Relaxed structures: TiCl3

The amount of Co in TiCl3 was varied, by putting it in place of one Ti atom in cells of 32 and 16 atoms. In each cell the atoms and the lattice relaxed.

Co substituting for Ti in TiCl3 (R-3), 12.5% Co, spin-polarized, relaxed in rev-vdW-DF2 (VASP):
{"group": "R3", "cell": {"a": 11.842, "c": 17.43}, "sites": [["Cl", "9b", 0.0012, 0.8353, 0.7489], ["Cl", "9b", 0.0034, 0.1676, 0.5861], ["Cl", "9b", 0.0037, 0.6678, 0.5836], ["Cl", "9b", 0.0047, 0.338, 0.7452], ["Cl", "9b", 0.1616, 0.6695, 0.7459], ["Cl", "9b", 0.1617, 0.4926, 0.5911], ["Cl", "9b", 0.1654, 0.1633, 0.4144], ["Cl", "9b", 0.1666, 0.0029, 0.2515], ["Co", "3a", 0, 0, 0.666], ["Ti", "3a", 0, 0, 0.3307], ["Ti", "9b", 0.0167, 0.5133, 0.3343], ["Ti", "9b", 0.1639, 0.8265, 0.0002]]}

Co substituting for Ti in TiCl3 (R-3), 25% Co, spin-polarized, relaxed in rev-vdW-DF2 (VASP):
{"group": "R3", "cell": {"a": 5.968, "c": 34.388}, "sites": [["Cl", "9b", 0.0004, 0.6562, 0.5406], ["Cl", "9b", 0.0106, 0.3338, 0.7928], ["Cl", "9b", 0.0169, 0.3397, 0.2936], ["Cl", "9b", 0.0169, 0.6781, 0.373], ["Co", "3a", 0, 0, 0.3332], ["Ti", "3a", 0, 0, 0.1668], ["Ti", "3a", 0, 0, 0.6667], ["Ti", "3a", 0, 0, 0.8333]]}
